Relaxed structures: MgCd2Hg2Te5

Biaxial strain was applied to MgCd2Hg2Te5 in the (001) plane. Positive strain is tensile. Indices refer to the conventional cell of the ordered crystal (Imm2). On the tetragonal axes of the simpler crystal in which Mg and Cd aren't told apart, (001) is of the type {001}. The atoms and the rest of the lattice relaxed, so that the only stress is the imposed one.

MgCd2Hg2Te5 (Imm2), relaxed in HSE06 (VASP):
{"group": "Imm2", "cell": {"a": 4.633, "b": 4.634, "c": 32.614}, "sites": [["Cd", "2b", 0, 0.5, 0.1988], ["Cd", "2b", 0, 0.5, 0.4004], ["Hg", "2b", 0, 0.5, 0.0012], ["Hg", "2b", 0, 0.5, 0.7996], ["Mg", "2b", 0, 0.5, 0.5999], ["Te", "2a", 0, 0, 0.1481], ["Te", "2a", 0, 0, 0.3501], ["Te", "2a", 0, 0, 0.5518], ["Te", "2a", 0, 0, 0.7492], ["Te", "2a", 0, 0, 0.9508]]}

MgCd2Hg2Te5 (Imm2), relaxed in PBEsol (VASP):
{"group": "Imm2", "cell": {"a": 4.603, "b": 4.603, "c": 32.282}, "sites": [["Cd", "2a", 0, 0, 0.1992], ["Cd", "2a", 0, 0, 0.4003], ["Hg", "2a", 0, 0, 0.0008], ["Hg", "2a", 0, 0, 0.7997], ["Mg", "2a", 0, 0, 0.6], ["Te", "2b", 0, 0.5, 0.1488], ["Te", "2b", 0, 0.5, 0.3502], ["Te", "2b", 0, 0.5, 0.5514], ["Te", "2b", 0, 0.5, 0.7492], ["Te", "2b", 0, 0.5, 0.9503]]}

MgCd2Hg2Te5 (Imm2), +1.5% biaxial strain in the (001) plane, relaxed in HSE06 (VASP):
{"group": "Imm2", "cell": {"a": 4.703, "b": 4.703, "c": 31.96}, "sites": [["Cd", "2a", 0, 0, 0.1987], ["Cd", "2a", 0, 0, 0.4005], ["Hg", "2a", 0, 0, 0.0013], ["Hg", "2a", 0, 0, 0.7996], ["Mg", "2a", 0, 0, 0.5999], ["Te", "2b", 0, 0.5, 0.148], ["Te", "2b", 0, 0.5, 0.3501], ["Te", "2b", 0, 0.5, 0.552], ["Te", "2b", 0, 0.5, 0.7491], ["Te", "2b", 0, 0.5, 0.9508]]}

MgCd2Hg2Te5 (Imm2), +1.5% biaxial strain in the (001) plane, relaxed in PBEsol (VASP):
{"group": "Imm2", "cell": {"a": 4.672, "b": 4.672, "c": 31.6}, "sites": [["Cd", "2b", 0, 0.5, 0.1991], ["Cd", "2b", 0, 0.5, 0.4003], ["Hg", "2b", 0, 0.5, 0.0008], ["Hg", "2b", 0, 0.5, 0.7997], ["Mg", "2b", 0, 0.5, 0.6001], ["Te", "2a", 0, 0, 0.1488], ["Te", "2a", 0, 0, 0.3502], ["Te", "2a", 0, 0, 0.5516], ["Te", "2a", 0, 0, 0.7492], ["Te", "2a", 0, 0, 0.9503]]}

MgCd2Hg2Te5 (Imm2), +1.5% biaxial strain in the (001) plane, relaxed in r2SCAN (VASP):
{"group": "Imm2", "cell": {"a": 4.709, "b": 4.71, "c": 31.889}, "sites": [["Cd", "2a", 0, 0, 0.1986], ["Cd", "2a", 0, 0, 0.4004], ["Hg", "2a", 0, 0, 0.0013], ["Hg", "2a", 0, 0, 0.7995], ["Mg", "2a", 0, 0, 0.6], ["Te", "2b", 0, 0.5, 0.148], ["Te", "2b", 0, 0.5, 0.3503], ["Te", "2b", 0, 0.5, 0.5523], ["Te", "2b", 0, 0.5, 0.7489], ["Te", "2b", 0, 0.5, 0.9506]]}

MgCd2Hg2Te5 (Imm2), +3% biaxial strain in the (001) plane, relaxed in HSE06 (VASP):
{"group": "Imm2", "cell": {"a": 4.773, "b": 4.773, "c": 31.298}, "sites": [["Cd", "2a", 0, 0, 0.1986], ["Cd", "2a", 0, 0, 0.4005], ["Hg", "2a", 0, 0, 0.0014], ["Hg", "2a", 0, 0, 0.7995], ["Mg", "2a", 0, 0, 0.5999], ["Te", "2b", 0, 0.5, 0.1479], ["Te", "2b", 0, 0.5, 0.3501], ["Te", "2b", 0, 0.5, 0.5521], ["Te", "2b", 0, 0.5, 0.749], ["Te", "2b", 0, 0.5, 0.9508]]}

MgCd2Hg2Te5 (Imm2), +3% biaxial strain in the (001) plane, relaxed in PBEsol (VASP):
{"group": "Imm2", "cell": {"a": 4.741, "b": 4.741, "c": 30.895}, "sites": [["Cd", "2a", 0, 0, 0.199], ["Cd", "2a", 0, 0, 0.4003], ["Hg", "2a", 0, 0, 0.0009], ["Hg", "2a", 0, 0, 0.7996], ["Mg", "2a", 0, 0, 0.6001], ["Te", "2b", 0, 0.5, 0.1486], ["Te", "2b", 0, 0.5, 0.3503], ["Te", "2b", 0, 0.5, 0.5517], ["Te", "2b", 0, 0.5, 0.7491], ["Te", "2b", 0, 0.5, 0.9503]]}

MgCd2Hg2Te5 (Imm2), +3% biaxial strain in the (001) plane, relaxed in r2SCAN (VASP):
{"group": "Imm2", "cell": {"a": 4.779, "b": 4.779, "c": 31.186}, "sites": [["Cd", "2a", 0, 0, 0.1985], ["Cd", "2a", 0, 0, 0.4005], ["Hg", "2a", 0, 0, 0.0014], ["Hg", "2a", 0, 0, 0.7995], ["Mg", "2a", 0, 0, 0.6], ["Te", "2b", 0, 0.5, 0.1479], ["Te", "2b", 0, 0.5, 0.3503], ["Te", "2b", 0, 0.5, 0.5525], ["Te", "2b", 0, 0.5, 0.7488], ["Te", "2b", 0, 0.5, 0.9506]]}

MgCd2Hg2Te5 (Imm2), +4.5% biaxial strain in the (001) plane, relaxed in HSE06 (VASP):
{"group": "Imm2", "cell": {"a": 4.842, "b": 4.842, "c": 30.608}, "sites": [["Cd", "2a", 0, 0, 0.1984], ["Cd", "2a", 0, 0, 0.4005], ["Hg", "2a", 0, 0, 0.0016], ["Hg", "2a", 0, 0, 0.7995], ["Mg", "2a", 0, 0, 0.6], ["Te", "2b", 0, 0.5, 0.1477], ["Te", "2b", 0, 0.5, 0.3501], ["Te", "2b", 0, 0.5, 0.5524], ["Te", "2b", 0, 0.5, 0.7489], ["Te", "2b", 0, 0.5, 0.9509]]}

MgCd2Hg2Te5 (Imm2), +4.5% biaxial strain in the (001) plane, relaxed in PBEsol (VASP):
{"group": "Imm2", "cell": {"a": 4.81, "b": 4.81, "c": 30.161}, "sites": [["Cd", "2b", 0, 0.5, 0.1988], ["Cd", "2b", 0, 0.5, 0.4003], ["Hg", "2b", 0, 0.5, 0.0011], ["Hg", "2b", 0, 0.5, 0.7996], ["Mg", "2b", 0, 0.5, 0.6001], ["Te", "2a", 0, 0, 0.1485], ["Te", "2a", 0, 0, 0.3503], ["Te", "2a", 0, 0, 0.552], ["Te", "2a", 0, 0, 0.749], ["Te", "2a", 0, 0, 0.9504]]}

MgCd2Hg2Te5 (Imm2), +4.5% biaxial strain in the (001) plane, relaxed in r2SCAN (VASP):
{"group": "Imm2", "cell": {"a": 4.849, "b": 4.849, "c": 30.456}, "sites": [["Cd", "2b", 0, 0.5, 0.1984], ["Cd", "2b", 0, 0.5, 0.4005], ["Hg", "2b", 0, 0.5, 0.0015], ["Hg", "2b", 0, 0.5, 0.7995], ["Mg", "2b", 0, 0.5, 0.6001], ["Te", "2a", 0, 0, 0.1477], ["Te", "2a", 0, 0, 0.3503], ["Te", "2a", 0, 0, 0.5527], ["Te", "2a", 0, 0, 0.7487], ["Te", "2a", 0, 0, 0.9506]]}

MgCd2Hg2Te5 (Imm2), +4.5% biaxial strain in the (001) plane, other dimensions held, relaxed in HSE06 (VASP):
{"group": "Imm2", "cell": {"a": 4.842, "b": 4.842, "c": 32.613}, "sites": [["Cd", "2b", 0, 0.5, 0.199], ["Cd", "2b", 0, 0.5, 0.4004], ["Hg", "2b", 0, 0.5, 0.0011], ["Hg", "2b", 0, 0.5, 0.7996], ["Mg", "2b", 0, 0.5, 0.5999], ["Te", "2a", 0, 0, 0.1484], ["Te", "2a", 0, 0, 0.3501], ["Te", "2a", 0, 0, 0.5516], ["Te", "2a", 0, 0, 0.7493], ["Te", "2a", 0, 0, 0.9507]]}

MgCd2Hg2Te5 (Imm2), +4.5% biaxial strain in the (001) plane, other dimensions held, relaxed in PBEsol (VASP):
{"group": "Imm2", "cell": {"a": 4.81, "b": 4.81, "c": 32.282}, "sites": [["Cd", "2a", 0, 0, 0.1994], ["Cd", "2a", 0, 0, 0.4002], ["Hg", "2a", 0, 0, 0.0005], ["Hg", "2a", 0, 0, 0.7998], ["Mg", "2a", 0, 0, 0.6], ["Te", "2b", 0, 0.5, 0.1492], ["Te", "2b", 0, 0.5, 0.3502], ["Te", "2b", 0, 0.5, 0.5511], ["Te", "2b", 0, 0.5, 0.7494], ["Te", "2b", 0, 0.5, 0.9502]]}

MgCd2Hg2Te5 (Imm2), +4.5% biaxial strain in the (001) plane, other dimensions held, relaxed in r2SCAN (VASP):
{"group": "Imm2", "cell": {"a": 4.849, "b": 4.849, "c": 32.573}, "sites": [["Cd", "2a", 0, 0, 0.1989], ["Cd", "2a", 0, 0, 0.4004], ["Hg", "2a", 0, 0, 0.0011], ["Hg", "2a", 0, 0, 0.7996], ["Mg", "2a", 0, 0, 0.6], ["Te", "2b", 0, 0.5, 0.1483], ["Te", "2b", 0, 0.5, 0.3503], ["Te", "2b", 0, 0.5, 0.552], ["Te", "2b", 0, 0.5, 0.749], ["Te", "2b", 0, 0.5, 0.9504]]}
